Relaxed structures: C6H12AgN2O8

Hydrostatic pressure was applied to C6H12AgN2O8. The atoms and the lattice relaxed at each pressure.

C6H12AgN2O8 (P-1), at 2 GPa, relaxed in r2SCAN+D3(BJ):
{"group": "P-1", "cell": {"a": 4.534, "b": 6.226, "c": 8.974, "alpha": 86.09, "beta": 89.01, "gamma": 71.78}, "sites": [["Ag", "1a", 0, 0, 0], ["C", "2i", 0.0893, 0.3195, 0.2092], ["C", "2i", 0.1089, 0.7942, 0.703], ["C", "2i", 0.1908, 0.7301, 0.5492], ["H", "2i", 0.0177, 0.2146, 0.5203], ["H", "2i", 0.271, 0.5465, 0.5488], ["H", "2i", 0.3651, 0.801, 0.5025], ["H", "2i", 0.376, 0.591, 0.182], ["H", "2i", 0.3888, 0.3423, 0.9446], ["H", "2i", 0.4235, 0.1525, 0.7646], ["N", "2i", 0.1919, 0.9406, 0.7717], ["O", "2i", 0.1519, 0.2713, 0.0736], ["O", "2i", 0.1815, 0.4579, 0.2718], ["O", "2i", 0.372, 0.0443, 0.6948], ["O", "2i", 0.4697, 0.7071, 0.1387]]}

C6H12AgN2O8 (P-1), at 2 GPa, relaxed in rVV10:
{"group": "P-1", "cell": {"a": 4.511, "b": 6.347, "c": 9.061, "alpha": 86.82, "beta": 88.42, "gamma": 71.8}, "sites": [["Ag", "1a", 0, 0, 0], ["C", "2i", 0.0862, 0.3213, 0.2117], ["C", "2i", 0.1104, 0.7931, 0.7001], ["C", "2i", 0.1907, 0.7319, 0.5453], ["H", "2i", 0.02, 0.2077, 0.5226], ["H", "2i", 0.265, 0.5511, 0.5406], ["H", "2i", 0.3712, 0.7988, 0.4992], ["H", "2i", 0.3741, 0.5937, 0.1828], ["H", "2i", 0.3867, 0.3416, 0.9443], ["H", "2i", 0.4246, 0.1516, 0.7617], ["N", "2i", 0.1933, 0.9386, 0.7693], ["O", "2i", 0.1479, 0.2754, 0.0747], ["O", "2i", 0.18, 0.459, 0.2745], ["O", "2i", 0.3746, 0.0435, 0.691], ["O", "2i", 0.4675, 0.7092, 0.1396]]}

C6H12AgN2O8 (P-1), at 2 GPa, relaxed in HSE06+D3(BJ):
{"group": "P-1", "cell": {"a": 4.561, "b": 6.314, "c": 8.934, "alpha": 86.41, "beta": 88.52, "gamma": 73.02}, "sites": [["Ag", "1a", 0, 0, 0], ["C", "2i", 0.0897, 0.3182, 0.2072], ["C", "2i", 0.1091, 0.7948, 0.7037], ["C", "2i", 0.1923, 0.7315, 0.5492], ["H", "2i", 0.0114, 0.215, 0.5205], ["H", "2i", 0.2689, 0.5519, 0.5478], ["H", "2i", 0.3673, 0.8023, 0.5032], ["H", "2i", 0.373, 0.5963, 0.1815], ["H", "2i", 0.3952, 0.3339, 0.9441], ["H", "2i", 0.4239, 0.1491, 0.7639], ["N", "2i", 0.1909, 0.9401, 0.7715], ["O", "2i", 0.152, 0.2685, 0.0718], ["O", "2i", 0.1809, 0.455, 0.2692], ["O", "2i", 0.3666, 0.0446, 0.6947], ["O", "2i", 0.4635, 0.7128, 0.1394]]}

C6H12AgN2O8 (P-1), at 4 GPa, relaxed in r2SCAN+D3(BJ):
{"group": "P-1", "cell": {"a": 4.463, "b": 6.079, "c": 8.923, "alpha": 85.89, "beta": 89.16, "gamma": 70.36}, "sites": [["Ag", "1a", 0, 0, 0], ["C", "2i", 0.0911, 0.3199, 0.2123], ["C", "2i", 0.1071, 0.7964, 0.7005], ["C", "2i", 0.1894, 0.7301, 0.5465], ["H", "2i", 0.026, 0.2142, 0.5224], ["H", "2i", 0.2766, 0.5405, 0.5474], ["H", "2i", 0.363, 0.8027, 0.4981], ["H", "2i", 0.3793, 0.5831, 0.1843], ["H", "2i", 0.3798, 0.3532, 0.9458], ["H", "2i", 0.4217, 0.1606, 0.7646], ["N", "2i", 0.1907, 0.9444, 0.7702], ["O", "2i", 0.1541, 0.2736, 0.0757], ["O", "2i", 0.1826, 0.4602, 0.2763], ["O", "2i", 0.3742, 0.0482, 0.6939], ["O", "2i", 0.4781, 0.6983, 0.1389]]}

C6H12AgN2O8 (P-1), at 4 GPa, relaxed in rVV10:
{"group": "P-1", "cell": {"a": 4.463, "b": 6.193, "c": 8.98, "alpha": 86.22, "beta": 88.76, "gamma": 70.49}, "sites": [["Ag", "1a", 0, 0, 0], ["C", "2i", 0.0873, 0.3216, 0.2143], ["C", "2i", 0.1101, 0.7948, 0.6981], ["C", "2i", 0.1911, 0.7314, 0.543], ["H", "2i", 0.0255, 0.2092, 0.5252], ["H", "2i", 0.2733, 0.5446, 0.5409], ["H", "2i", 0.3692, 0.801, 0.4952], ["H", "2i", 0.3773, 0.5856, 0.1849], ["H", "2i", 0.3791, 0.3513, 0.9456], ["H", "2i", 0.4236, 0.1591, 0.7617], ["N", "2i", 0.1934, 0.9419, 0.7682], ["O", "2i", 0.1504, 0.2772, 0.0762], ["O", "2i", 0.1801, 0.461, 0.2785], ["O", "2i", 0.378, 0.0468, 0.6903], ["O", "2i", 0.4759, 0.7006, 0.1398]]}

C6H12AgN2O8 (P-1), at 4 GPa, relaxed in HSE06+D3(BJ):
{"group": "P-1", "cell": {"a": 4.485, "b": 6.166, "c": 8.843, "alpha": 85.96, "beta": 88.75, "gamma": 71.27}, "sites": [["Ag", "1a", 0, 0, 0], ["C", "2i", 0.09, 0.3192, 0.2104], ["C", "2i", 0.1095, 0.7956, 0.7008], ["C", "2i", 0.1924, 0.7311, 0.5453], ["H", "2i", 0.0193, 0.2132, 0.5242], ["H", "2i", 0.2755, 0.5455, 0.5451], ["H", "2i", 0.3674, 0.8029, 0.4976], ["H", "2i", 0.3769, 0.5882, 0.1844], ["H", "2i", 0.3852, 0.3441, 0.9448], ["H", "2i", 0.4233, 0.1555, 0.7631], ["N", "2i", 0.1924, 0.9418, 0.77], ["O", "2i", 0.1524, 0.2715, 0.0734], ["O", "2i", 0.1815, 0.457, 0.2741], ["O", "2i", 0.3723, 0.0458, 0.6933], ["O", "2i", 0.4729, 0.7037, 0.1406]]}

C6H12AgN2O8 (P-1), at 8 GPa, relaxed in r2SCAN+D3(BJ):
{"group": "P-1", "cell": {"a": 4.358, "b": 5.892, "c": 8.846, "alpha": 85.68, "beta": 89.25, "gamma": 68.79}, "sites": [["Ag", "1a", 0, 0, 0], ["C", "2i", 0.0944, 0.32, 0.2162], ["C", "2i", 0.1047, 0.8, 0.6975], ["C", "2i", 0.1877, 0.7303, 0.5432], ["H", "2i", 0.0369, 0.2126, 0.5247], ["H", "2i", 0.281, 0.5331, 0.5461], ["H", "2i", 0.3624, 0.8041, 0.4926], ["H", "2i", 0.37, 0.3656, 0.948], ["H", "2i", 0.3807, 0.574, 0.1879], ["H", "2i", 0.4221, 0.1717, 0.765], ["N", "2i", 0.1895, 0.9504, 0.7684], ["O", "2i", 0.1598, 0.2758, 0.0783], ["O", "2i", 0.1841, 0.4636, 0.2823], ["O", "2i", 0.3788, 0.054, 0.6924], ["O", "2i", 0.4871, 0.6875, 0.1387]]}

C6H12AgN2O8 (P-1), at 8 GPa, relaxed in rVV10:
{"group": "P-1", "cell": {"a": 4.376, "b": 5.98, "c": 8.914, "alpha": 85.9, "beta": 88.96, "gamma": 68.75}, "sites": [["Ag", "1a", 0, 0, 0], ["C", "2i", 0.0913, 0.3224, 0.2175], ["C", "2i", 0.1067, 0.7975, 0.6959], ["C", "2i", 0.1875, 0.7304, 0.541], ["H", "2i", 0.0385, 0.2098, 0.5259], ["H", "2i", 0.2781, 0.5351, 0.5414], ["H", "2i", 0.3641, 0.8026, 0.4904], ["H", "2i", 0.3699, 0.3639, 0.948], ["H", "2i", 0.3796, 0.577, 0.1879], ["H", "2i", 0.422, 0.1689, 0.7623], ["N", "2i", 0.191, 0.9473, 0.7671], ["O", "2i", 0.1572, 0.2791, 0.0788], ["O", "2i", 0.1819, 0.4654, 0.2838], ["O", "2i", 0.3807, 0.052, 0.6895], ["O", "2i", 0.4852, 0.6906, 0.1392]]}

C6H12AgN2O8 (P-1), at 8 GPa, relaxed in HSE06+D3(BJ):
{"group": "P-1", "cell": {"a": 4.36, "b": 5.964, "c": 8.78, "alpha": 85.89, "beta": 89.0, "gamma": 69.17}, "sites": [["Ag", "1a", 0, 0, 0], ["C", "2i", 0.0929, 0.3196, 0.2146], ["C", "2i", 0.1068, 0.7991, 0.6978], ["C", "2i", 0.1891, 0.7317, 0.542], ["H", "2i", 0.0343, 0.2096, 0.526], ["H", "2i", 0.2794, 0.5377, 0.5431], ["H", "2i", 0.3656, 0.8042, 0.4922], ["H", "2i", 0.3731, 0.3599, 0.9471], ["H", "2i", 0.3802, 0.5768, 0.1876], ["H", "2i", 0.4219, 0.1673, 0.7642], ["N", "2i", 0.1912, 0.9472, 0.7687], ["O", "2i", 0.1571, 0.274, 0.0764], ["O", "2i", 0.1824, 0.4609, 0.2804], ["O", "2i", 0.3771, 0.0508, 0.693], ["O", "2i", 0.4846, 0.6902, 0.1405]]}
